Relaxed structures: ScTlGeCl6

In ScTlGeCl6, every Cl atom was replaced by F, Br or I. Each began in the structure of ScTlGeCl6, and the atoms and the lattice relaxed within its symmetry.

ScTlGeCl6 (P312), relaxed in LDA (GPAW):
{"group": "P312", "cell": {"a": 6.622, "c": 6.344}, "sites": [["Cl", "6l", 0.0164, 0.3849, 0.2737], ["Ge", "1f", "2/3", "1/3", 0.5], ["Sc", "1d", "1/3", "2/3", 0.5], ["Tl", "1a", 0, 0, 0]]}

ScTlGeF6 (P312), unstable to distortion according to a learned potential, relaxed in PBEsol (our DFT code):
{"group": "P312", "cell": {"a": 5.778, "c": 5.743}, "sites": [["F", "6l", 0.0269, 0.3918, 0.3053], ["Ge", "1f", "2/3", "1/3", 0.5], ["Sc", "1d", "1/3", "2/3", 0.5], ["Tl", "1a", 0, 0, 0]]}

ScTlGeF6 (P312), unstable to distortion according to a learned potential, relaxed in LDA (GPAW):
{"group": "P312", "cell": {"a": 5.707, "c": 5.398}, "sites": [["F", "6l", 0.0259, 0.3918, 0.2963], ["Ge", "1f", "2/3", "1/3", 0.5], ["Sc", "1d", "1/3", "2/3", 0.5], ["Tl", "1a", 0, 0, 0]]}

ScTlGeBr6 (P312), relaxed in LDA (GPAW):
{"group": "P312", "cell": {"a": 6.948, "c": 6.608}, "sites": [["Br", "6l", 0.0135, 0.3814, 0.2673], ["Ge", "1f", "2/3", "1/3", 0.5], ["Sc", "1d", "1/3", "2/3", 0.5], ["Tl", "1a", 0, 0, 0]]}

ScTlGeI6 (P312), relaxed in PBEsol (our DFT code):
{"group": "P312", "cell": {"a": 7.503, "c": 7.304}, "sites": [["Ge", "1f", "2/3", "1/3", 0.5], ["I", "6l", 0.0091, 0.373, 0.2712], ["Sc", "1d", "1/3", "2/3", 0.5], ["Tl", "1a", 0, 0, 0]]}

ScTlGeI6 (P312), relaxed in LDA (GPAW):
{"group": "P312", "cell": {"a": 7.425, "c": 7.019}, "sites": [["Ge", "1f", "2/3", "1/3", 0.5], ["I", "6l", 0.0088, 0.3742, 0.2631], ["Sc", "1d", "1/3", "2/3", 0.5], ["Tl", "1a", 0, 0, 0]]}

ScTlGeBr6 (P312), held on the lattice of ScTlGeCl6, relaxed in r2SCAN (our DFT code):
{"group": "P312", "cell": {"a": 6.743, "c": 6.912}, "sites": [["Br", "6l", 0.011, 0.3736, 0.2699], ["Ge", "1f", "2/3", "1/3", 0.5], ["Sc", "1d", "1/3", "2/3", 0.5], ["Tl", "1a", 0, 0, 0]]}

ScTlGeBr6 (P312), held on the lattice of ScTlGeCl6, relaxed in PBEsol (our DFT code):
{"group": "P312", "cell": {"a": 6.682, "c": 6.798}, "sites": [["Br", "6l", 0.0108, 0.375, 0.2666], ["Ge", "1f", "2/3", "1/3", 0.5], ["Sc", "1d", "1/3", "2/3", 0.5], ["Tl", "1a", 0, 0, 0]]}

ScTlGeBr6 (P312), held on the lattice of ScTlGeCl6, relaxed in LDA (GPAW):
{"group": "P312", "cell": {"a": 6.621, "c": 6.344}, "sites": [["Br", "6l", 0.0098, 0.3829, 0.2513], ["Ge", "1f", "2/3", "1/3", 0.5], ["Sc", "1d", "1/3", "2/3", 0.5], ["Tl", "1a", 0, 0, 0]]}
